Relaxed structures: KCu4S3

Biaxial strain was applied to KCu4S3 in the (001) plane. Positive strain is tensile. Indices refer to the conventional cell of the ordered crystal (P4/mmm). The atoms and the rest of the lattice relaxed, so that the only stress is the imposed one.

KCu4S3 (P4/mmm), relaxed in r2SCAN:
{"group": "P4/mmm", "cell": {"a": 3.852, "c": 9.321}, "sites": [["Cu", "4i", 0, 0.5, 0.1598], ["K", "1b", 0, 0, 0.5], ["S", "1a", 0, 0, 0], ["S", "2h", 0.5, 0.5, 0.2937]]}

KCu4S3 (P4/mmm), relaxed in HSE03:
{"group": "P4/mmm", "cell": {"a": 3.893, "c": 9.373}, "sites": [["Cu", "4i", 0, 0.5, 0.1599], ["K", "1b", 0, 0, 0.5], ["S", "1a", 0, 0, 0], ["S", "2h", 0.5, 0.5, 0.2928]]}

KCu4S3 (P4/mmm), relaxed in HSE06:
{"group": "P4/mmm", "cell": {"a": 3.884, "c": 9.392}, "sites": [["Cu", "4i", 0, 0.5, 0.1598], ["K", "1b", 0, 0, 0.5], ["S", "1a", 0, 0, 0], ["S", "2h", 0.5, 0.5, 0.293]]}

KCu4S3 (P4/mmm), -2% biaxial strain in the (001) plane, relaxed in r2SCAN:
{"group": "P4/mmm", "cell": {"a": 3.774, "c": 9.552}, "sites": [["Cu", "4i", 0, 0.5, 0.1609], ["K", "1b", 0, 0, 0.5], ["S", "1a", 0, 0, 0], ["S", "2h", 0.5, 0.5, 0.2967]]}

KCu4S3 (P4/mmm), -2% biaxial strain in the (001) plane, relaxed in PBEsol:
{"group": "P4/mmm", "cell": {"a": 3.736, "c": 9.426}, "sites": [["Cu", "4i", 0, 0.5, 0.1608], ["K", "1b", 0, 0, 0.5], ["S", "1a", 0, 0, 0], ["S", "2h", 0.5, 0.5, 0.2985]]}

KCu4S3 (P4/mmm), -2% biaxial strain in the (001) plane, relaxed in HSE03:
{"group": "P4/mmm", "cell": {"a": 3.813, "c": 9.583}, "sites": [["Cu", "4i", 0, 0.5, 0.1605], ["K", "1b", 0, 0, 0.5], ["S", "1a", 0, 0, 0], ["S", "2h", 0.5, 0.5, 0.2956]]}

KCu4S3 (P4/mmm), -2% biaxial strain in the (001) plane, relaxed in HSE06:
{"group": "P4/mmm", "cell": {"a": 3.806, "c": 9.6}, "sites": [["Cu", "4i", 0, 0.5, 0.1602], ["K", "1b", 0, 0, 0.5], ["S", "1a", 0, 0, 0], ["S", "2h", 0.5, 0.5, 0.2956]]}

KCu4S3 (P4/mmm), -1% biaxial strain in the (001) plane, relaxed in r2SCAN:
{"group": "P4/mmm", "cell": {"a": 3.812, "c": 9.438}, "sites": [["Cu", "4i", 0, 0.5, 0.1604], ["K", "1b", 0, 0, 0.5], ["S", "1a", 0, 0, 0], ["S", "2h", 0.5, 0.5, 0.2953]]}

KCu4S3 (P4/mmm), -1% biaxial strain in the (001) plane, relaxed in PBEsol:
{"group": "P4/mmm", "cell": {"a": 3.774, "c": 9.306}, "sites": [["Cu", "4i", 0, 0.5, 0.1603], ["K", "1b", 0, 0, 0.5], ["S", "1a", 0, 0, 0], ["S", "2h", 0.5, 0.5, 0.2973]]}

KCu4S3 (P4/mmm), -1% biaxial strain in the (001) plane, relaxed in HSE03:
{"group": "P4/mmm", "cell": {"a": 3.852, "c": 9.479}, "sites": [["Cu", "4i", 0, 0.5, 0.1602], ["K", "1b", 0, 0, 0.5], ["S", "1a", 0, 0, 0], ["S", "2h", 0.5, 0.5, 0.2943]]}

KCu4S3 (P4/mmm), -1% biaxial strain in the (001) plane, relaxed in HSE06:
{"group": "P4/mmm", "cell": {"a": 3.845, "c": 9.488}, "sites": [["Cu", "4i", 0, 0.5, 0.16], ["K", "1b", 0, 0, 0.5], ["S", "1a", 0, 0, 0], ["S", "2h", 0.5, 0.5, 0.2944]]}

KCu4S3 (P4/mmm), +1% biaxial strain in the (001) plane, relaxed in r2SCAN:
{"group": "P4/mmm", "cell": {"a": 3.889, "c": 9.214}, "sites": [["Cu", "4i", 0, 0.5, 0.1591], ["K", "1b", 0, 0, 0.5], ["S", "1a", 0, 0, 0], ["S", "2h", 0.5, 0.5, 0.2919]]}

KCu4S3 (P4/mmm), +1% biaxial strain in the (001) plane, relaxed in PBEsol:
{"group": "P4/mmm", "cell": {"a": 3.851, "c": 9.08}, "sites": [["Cu", "4i", 0, 0.5, 0.1588], ["K", "1b", 0, 0, 0.5], ["S", "1a", 0, 0, 0], ["S", "2h", 0.5, 0.5, 0.2939]]}

KCu4S3 (P4/mmm), +1% biaxial strain in the (001) plane, relaxed in HSE03:
{"group": "P4/mmm", "cell": {"a": 3.93, "c": 9.262}, "sites": [["Cu", "4i", 0, 0.5, 0.1593], ["K", "1b", 0, 0, 0.5], ["S", "1a", 0, 0, 0], ["S", "2h", 0.5, 0.5, 0.2909]]}

KCu4S3 (P4/mmm), +1% biaxial strain in the (001) plane, relaxed in HSE06:
{"group": "P4/mmm", "cell": {"a": 3.922, "c": 9.277}, "sites": [["Cu", "4i", 0, 0.5, 0.1592], ["K", "1b", 0, 0, 0.5], ["S", "1a", 0, 0, 0], ["S", "2h", 0.5, 0.5, 0.2911]]}

KCu4S3 (P4/mmm), +2% biaxial strain in the (001) plane, relaxed in r2SCAN:
{"group": "P4/mmm", "cell": {"a": 3.928, "c": 9.115}, "sites": [["Cu", "4i", 0, 0.5, 0.1584], ["K", "1b", 0, 0, 0.5], ["S", "1a", 0, 0, 0], ["S", "2h", 0.5, 0.5, 0.2899]]}

KCu4S3 (P4/mmm), +2% biaxial strain in the (001) plane, relaxed in PBEsol:
{"group": "P4/mmm", "cell": {"a": 3.889, "c": 8.979}, "sites": [["Cu", "4i", 0, 0.5, 0.158], ["K", "1b", 0, 0, 0.5], ["S", "1a", 0, 0, 0], ["S", "2h", 0.5, 0.5, 0.2919]]}

KCu4S3 (P4/mmm), +2% biaxial strain in the (001) plane, relaxed in HSE03:
{"group": "P4/mmm", "cell": {"a": 3.969, "c": 9.155}, "sites": [["Cu", "4i", 0, 0.5, 0.1587], ["K", "1b", 0, 0, 0.5], ["S", "1a", 0, 0, 0], ["S", "2h", 0.5, 0.5, 0.2885]]}

KCu4S3 (P4/mmm), +2% biaxial strain in the (001) plane, relaxed in HSE06:
{"group": "P4/mmm", "cell": {"a": 3.961, "c": 9.156}, "sites": [["Cu", "4i", 0, 0.5, 0.1584], ["K", "1b", 0, 0, 0.5], ["S", "1a", 0, 0, 0], ["S", "2h", 0.5, 0.5, 0.2886]]}

KCu4S3 (P4/mmm), +2% biaxial strain in the (001) plane, other dimensions held, relaxed in r2SCAN:
{"group": "P4/mmm", "cell": {"a": 3.928, "c": 9.326}, "sites": [["Cu", "4i", 0, 0.5, 0.1571], ["K", "1b", 0, 0, 0.5], ["S", "1a", 0, 0, 0], ["S", "2h", 0.5, 0.5, 0.2867]]}

KCu4S3 (P4/mmm), +2% biaxial strain in the (001) plane, other dimensions held, relaxed in PBEsol:
{"group": "P4/mmm", "cell": {"a": 3.889, "c": 9.192}, "sites": [["Cu", "4i", 0, 0.5, 0.1565], ["K", "1b", 0, 0, 0.5], ["S", "1a", 0, 0, 0], ["S", "2h", 0.5, 0.5, 0.2882]]}

KCu4S3 (P4/mmm), +2% biaxial strain in the (001) plane, other dimensions held, relaxed in HSE03:
{"group": "P4/mmm", "cell": {"a": 3.969, "c": 9.384}, "sites": [["Cu", "4i", 0, 0.5, 0.1572], ["K", "1b", 0, 0, 0.5], ["S", "1a", 0, 0, 0], ["S", "2h", 0.5, 0.5, 0.2851]]}

KCu4S3 (P4/mmm), +2% biaxial strain in the (001) plane, other dimensions held, relaxed in HSE06:
{"group": "P4/mmm", "cell": {"a": 3.961, "c": 9.395}, "sites": [["Cu", "4i", 0, 0.5, 0.1569], ["K", "1b", 0, 0, 0.5], ["S", "1a", 0, 0, 0], ["S", "2h", 0.5, 0.5, 0.285]]}
